Relaxed structures: CaNi4O8

In CaNi4O8, one Ni atom in 8 (site 1 of 2) was replaced by S, Sn or Te. All runs used one cell of 26 atoms, in which the atoms and the lattice relaxed.

CaNi4O8 (R-3m), spin-polarized, relaxed in HSE12s:
{"group": "R-3m", "cell": {"a": 5.599, "c": 16.766}, "sites": [["Ca", "3a", 0, 0, 0], ["Ni", "3b", 0, 0, 0.5], ["Ni", "9d", 0, 0.5, 0.5], ["O", "6c", 0, 0, 0.222], ["O", "18h", 0.0253, 0.5126, 0.775]]}

S substituting for Ni (site 1 of 2) in CaNi4O8 (R-3m), 1 in 8, spin-polarized, relaxed in PBEsol:
{"group": "R-3m", "cell": {"a": 5.647, "c": 32.143}, "sites": [["Ca", "6c", 0, 0, 0.2502], ["Ni", "3b", 0, 0, 0.5], ["Ni", "9d", 0, 0.5, 0.5], ["Ni", "9e", 0, 0.5, 0], ["O", "6c", 0, 0, 0.1372], ["O", "6c", 0, 0, 0.3603], ["O", "18h", 0.0172, 0.5086, 0.8641], ["O", "18h", 0.0474, 0.5237, 0.6365], ["S", "3a", 0, 0, 0]]}

S substituting for Ni (site 1 of 2) in CaNi4O8 (R-3m), 1 in 8, spin-polarized, relaxed in r2SCAN:
{"group": "R-3m", "cell": {"a": 5.644, "c": 32.409}, "sites": [["Ca", "6c", 0, 0, 0.2508], ["Ni", "3b", 0, 0, 0.5], ["Ni", "9d", 0, 0.5, 0.5], ["Ni", "9e", 0, 0.5, 0], ["O", "6c", 0, 0, 0.1372], ["O", "6c", 0, 0, 0.3607], ["O", "18h", 0.0202, 0.5101, 0.864], ["O", "18h", 0.0478, 0.5239, 0.6367], ["S", "3a", 0, 0, 0]]}

S substituting for Ni (site 1 of 2) in CaNi4O8 (R-3m), 1 in 8, spin-polarized, relaxed in HSE06:
{"group": "R-3m", "cell": {"a": 5.634, "c": 32.546}, "sites": [["Ca", "6c", 0, 0, 0.2483], ["Ni", "3a", 0, 0, 0], ["Ni", "9d", 0, 0.5, 0.5], ["Ni", "9e", 0, 0.5, 0], ["O", "6c", 0, 0, 0.1393], ["O", "6c", 0, 0, 0.362], ["O", "18h", 0.0244, 0.5122, 0.3637], ["O", "18h", 0.0499, 0.525, 0.1371], ["S", "3b", 0, 0, 0.5]]}

S substituting for Ni (site 1 of 2) in CaNi4O8 (R-3m), 1 in 8, spin-polarized, relaxed in HSE12s:
{"group": "R-3m", "cell": {"a": 5.604, "c": 32.51}, "sites": [["Ca", "6c", 0, 0, 0.2518], ["Ni", "3b", 0, 0, 0.5], ["Ni", "9d", 0, 0.5, 0.5], ["Ni", "9e", 0, 0.5, 0], ["O", "6c", 0, 0, 0.1383], ["O", "6c", 0, 0, 0.3611], ["O", "18h", 0.0259, 0.513, 0.8634], ["O", "18h", 0.0508, 0.5254, 0.6373], ["S", "3a", 0, 0, 0]]}

Sn substituting for Ni (site 1 of 2) in CaNi4O8 (R-3m), 1 in 8, spin-polarized, relaxed in PBEsol:
{"group": "C2/m", "cell": {"a": 10.048, "b": 5.718, "c": 11.513, "beta": 107.2}, "sites": [["Ca", "4i", 0.2497, 0, 0.2536], ["Ni", "2a", 0, 0, 0], ["Ni", "2c", 0, 0, 0.5], ["Ni", "2d", 0, 0.5, 0.5], ["Ni", "4e", 0.25, 0.25, 0], ["Ni", "4f", 0.25, 0.25, 0.5], ["O", "4i", 0.1378, 0, 0.9189], ["O", "4i", 0.138, 0.5, 0.4156], ["O", "4i", 0.1464, 0, 0.4125], ["O", "4i", 0.1469, 0.5, 0.9071], ["O", "8j", 0.1111, 0.2309, 0.0986], ["O", "8j", 0.1166, 0.2602, 0.5861], ["Sn", "2b", 0, 0.5, 0]]}

Sn substituting for Ni (site 1 of 2) in CaNi4O8 (R-3m), 1 in 8, spin-polarized, relaxed in HSE12s:
{"group": "C2/m", "cell": {"a": 9.956, "b": 5.662, "c": 11.652, "beta": 107.04}, "sites": [["Ca", "4i", 0.2466, 0.5, 0.752], ["Ni", "2a", 0, 0, 0], ["Ni", "2b", 0, 0.5, 0], ["Ni", "2d", 0, 0.5, 0.5], ["Ni", "4e", 0.25, 0.25, 0], ["Ni", "4f", 0.25, 0.25, 0.5], ["O", "4i", 0.1366, 0.5, 0.4211], ["O", "4i", 0.1382, 0, 0.9176], ["O", "4i", 0.1478, 0, 0.4105], ["O", "4i", 0.1504, 0.5, 0.9139], ["O", "8j", 0.1067, 0.2703, 0.5965], ["O", "8j", 0.1201, 0.2309, 0.0859], ["Sn", "2c", 0, 0, 0.5]]}

Te substituting for Ni (site 1 of 2) in CaNi4O8 (R-3m), 1 in 8, spin-polarized, relaxed in PBEsol:
{"group": "R-3m", "cell": {"a": 5.776, "c": 32.611}, "sites": [["Ca", "6c", 0, 0, 0.2483], ["Ni", "3b", 0, 0, 0.5], ["Ni", "9d", 0, 0.5, 0.5], ["Ni", "9e", 0, 0.5, 0], ["O", "6c", 0, 0, 0.1382], ["O", "6c", 0, 0, 0.3594], ["O", "18h", 0.0093, 0.5047, 0.6336], ["O", "18h", 0.018, 0.509, 0.8626], ["Te", "3a", 0, 0, 0]]}

Te substituting for Ni (site 1 of 2) in CaNi4O8 (R-3m), 1 in 8, spin-polarized, relaxed in r2SCAN:
{"group": "R-3m", "cell": {"a": 5.773, "c": 32.858}, "sites": [["Ca", "6c", 0, 0, 0.2491], ["Ni", "3b", 0, 0, 0.5], ["Ni", "9d", 0, 0.5, 0.5], ["Ni", "9e", 0, 0.5, 0], ["O", "6c", 0, 0, 0.1382], ["O", "6c", 0, 0, 0.3598], ["O", "18h", 0.0127, 0.5063, 0.6339], ["O", "18h", 0.0213, 0.5106, 0.8627], ["Te", "3a", 0, 0, 0]]}

Te substituting for Ni (site 1 of 2) in CaNi4O8 (R-3m), 1 in 8, spin-polarized, relaxed in HSE06:
{"group": "R-3m", "cell": {"a": 5.764, "c": 33.027}, "sites": [["Ca", "6c", 0, 0, 0.2502], ["Ni", "3a", 0, 0, 0], ["Ni", "9d", 0, 0.5, 0.5], ["Ni", "9e", 0, 0.5, 0], ["O", "6c", 0, 0, 0.1405], ["O", "6c", 0, 0, 0.3611], ["O", "18h", 0.0146, 0.5073, 0.1342], ["O", "18h", 0.0258, 0.5129, 0.3624], ["Te", "3b", 0, 0, 0.5]]}
